Relaxed structures: PbZnS2

One point defect at a time was put into PbZnS2: Pb-on-S antisite (4-fold site); Pb vacancy. The perfect cell has 32 atoms. Its lattice was held, and the atoms relaxed.

PbZnS2 (P63mc), relaxed in rev-vdW-DF2 (VASP):
{"group": "P6_3mc", "cell": {"a": 3.891, "c": 14.699}, "sites": [["Pb", "2b", "1/3", "2/3", 0.8264], ["S", "2b", "1/3", "2/3", 0.1472], ["S", "2b", "1/3", "2/3", 0.4325], ["Zn", "2b", "1/3", "2/3", 0.5939]]}

PbZnS2 (P63mc), relaxed in LDA (SIESTA):
{"group": "P6_3mc", "cell": {"a": 3.818, "c": 14.347}, "sites": [["Pb", "2b", "1/3", "2/3", 0.323], ["S", "2b", "1/3", "2/3", 0.649], ["S", "2b", "1/3", "2/3", 0.9338], ["Zn", "2b", "1/3", "2/3", 0.0943]]}

A neutral Pb-on-S antisite (4-fold site) in PbZnS2 (P63mc), 32-atom cell, spin-polarized, relaxed in rev-vdW-DF2 (VASP):
{"group": "P3m1", "cell": {"a": 7.783, "c": 14.699}, "sites": [["Pb", "1a", 0, 0, 0.166], ["Pb", "1a", 0, 0, 0.5647], ["Pb", "1c", "2/3", "1/3", 0.6664], ["Pb", "3d", 0.1894, 0.3788, 0.6893], ["Pb", "3d", 0.5007, 0.0014, 0.1757], ["S", "1a", 0, 0, 0.8557], ["S", "1c", "2/3", "1/3", 0.0686], ["S", "1c", "2/3", "1/3", 0.3505], ["S", "3d", 0.1694, 0.3388, 0.0681], ["S", "3d", 0.1705, 0.341, 0.3446], ["S", "3d", 0.5003, 0.0005, 0.5635], ["S", "3d", 0.5015, 0.003, 0.857], ["Zn", "1a", 0, 0, 0.3838], ["Zn", "1c", "2/3", "1/3", 0.9093], ["Zn", "3d", 0.1654, 0.3308, 0.9095], ["Zn", "3d", 0.5002, 0.0003, 0.4039]]}

A neutral Pb-on-S antisite (4-fold site) in PbZnS2 (P63mc), 32-atom cell, spin-polarized, relaxed in LDA (SIESTA):
{"group": "P3m1", "cell": {"a": 7.635, "c": 14.347}, "sites": [["Pb", "1a", 0, 0, 0.1671], ["Pb", "1a", 0, 0, 0.5635], ["Pb", "1c", "2/3", "1/3", 0.6718], ["Pb", "3d", 0.1881, 0.3763, 0.6911], ["Pb", "3d", 0.5008, 0.0017, 0.1792], ["S", "1a", 0, 0, 0.8531], ["S", "1c", "2/3", "1/3", 0.0679], ["S", "1c", "2/3", "1/3", 0.3494], ["S", "3d", 0.1703, 0.3407, 0.0667], ["S", "3d", 0.1708, 0.3416, 0.3437], ["S", "3d", 0.5007, 0.0015, 0.5629], ["S", "3d", 0.5019, 0.0039, 0.8561], ["Zn", "1a", 0, 0, 0.3822], ["Zn", "1c", "2/3", "1/3", 0.9095], ["Zn", "3d", 0.1654, 0.3307, 0.9085], ["Zn", "3d", 0.5002, 0.0003, 0.4037]]}

A neutral Pb vacancy in PbZnS2 (P63mc), 32-atom cell, spin-polarized, relaxed in rev-vdW-DF2 (VASP):
{"group": "P3m1", "cell": {"a": 7.783, "c": 14.699}, "sites": [["Pb", "1b", "1/3", "2/3", 0.1739], ["Pb", "3d", 0.3278, 0.1639, 0.1745], ["Pb", "3d", 0.5039, 0.0077, 0.6646], ["S", "1a", 0, 0, 0.0628], ["S", "1a", 0, 0, 0.3565], ["S", "1b", "1/3", "2/3", 0.5657], ["S", "1b", "1/3", "2/3", 0.8537], ["S", "3d", 0.3024, 0.1512, 0.5729], ["S", "3d", 0.338, 0.169, 0.8521], ["S", "3d", 0.5006, 0.0011, 0.0687], ["S", "3d", 0.5017, 0.0034, 0.3539], ["Zn", "1a", 0, 0, 0.8911], ["Zn", "1b", "1/3", "2/3", 0.4021], ["Zn", "3d", 0.3362, 0.1681, 0.4153], ["Zn", "3d", 0.5013, 0.0025, 0.9049]]}

A neutral Pb vacancy in PbZnS2 (P63mc), 32-atom cell, spin-polarized, relaxed in LDA (SIESTA):
{"group": "P3m1", "cell": {"a": 7.635, "c": 14.347}, "sites": [["Pb", "1b", "1/3", "2/3", 0.1771], ["Pb", "3d", 0.3273, 0.1637, 0.1779], ["Pb", "3d", 0.506, 0.012, 0.6672], ["S", "1a", 0, 0, 0.06], ["S", "1a", 0, 0, 0.353], ["S", "1b", "1/3", "2/3", 0.567], ["S", "1b", "1/3", "2/3", 0.848], ["S", "3d", 0.2831, 0.1416, 0.5741], ["S", "3d", 0.3382, 0.1691, 0.8485], ["S", "3d", 0.5003, 0.0007, 0.0668], ["S", "3d", 0.5023, 0.0046, 0.3542], ["Zn", "1a", 0, 0, 0.8915], ["Zn", "1b", "1/3", "2/3", 0.4031], ["Zn", "3d", 0.3336, 0.1668, 0.4162], ["Zn", "3d", 0.5011, 0.0022, 0.9039]]}
